Crystal record: Cs2IBr (Fm-3m)

This crystal was derived from Cs2ClBr (Fm-3m; itself made from CsCl by substitution) by replacing Cl by I.

Method
We optimised the atoms and lattice with plane-wave PBEsol in VASP, keeping the symmetry. We then ran G0W0@PBE (ABINIT) on the result. For comparison we relaxed it with the machine-learned potential SevenNet-l3i5 and r2SCAN (GPAW).

Computing times, on virtual CPUs of a shared server
Method | k-points | One run
PBEsol (VASP) | 6×6×6 | not given
r2SCAN (GPAW) | 6×6×6 | 90 s on 2 CPUs
HSE06@PBE (GPAW) | 4×4×4 | 85 s on 2 CPUs
G0W0@PBE (ABINIT) | 3×3×3 | not given
SevenNet-l3i5 | n/a | under 1 s on 1 CPU
One run is the wall time to compute the 4-atom cell from scratch, at fixed geometry with those k-points, plus any analysis of its bands, orbitals and charges, which differs between methods.

The G0W0@PBE k-mesh misses a band edge, which was reached by a step of 0.17 eV along the PBEsol bands. Spin-orbit coupling is left out of the properties listed below, though the crystal holds I. The formation energy's elemental references include the Br2 molecule and the I2 molecule.

Properties
Band gap (eV): PBEsol gives 4.09, G0W0@PBE gives 6.21, r2SCAN gives 4.80
Formation energy (eV/atom): PBEsol gives −1.785, SevenNet-l3i5 gives −1.718, r2SCAN gives −2.008
Volume per atom (Å³): PBEsol gives 42.45, SevenNet-l3i5 gives 46.52, r2SCAN gives 45.12
Mean static permittivity: PBEsol gives 8.7
Bulk modulus (GPa): PBEsol gives 14, SevenNet-l3i5 gives 10, r2SCAN gives 13
Harmonic-mean electron mass (m_e): PBEsol gives 0.285

In PBEsol the gap is nearly direct; the valence edge is mainly Br p and I p.

Stability
At 0 K, PBEsol finds no imaginary vibration at the zone centre.

Structure
The crystal is cubic (Fm-3m). Its primitive cell in JSON:
{"lattice_angstrom": [[0.0, 4.395, 4.395], [4.395, 0.0, 4.395], [4.395, 4.395, 0.0]], "species": ["I", "Br", "Cs", "Cs"], "fractional": [[0.5, 0.5, 0.5], [0.0, 0.0, 0.0], [0.25, 0.25, 0.25], [0.75, 0.75, 0.75]]}

Cs has 4 Br at 3.81 and 4 I at 3.81 Å.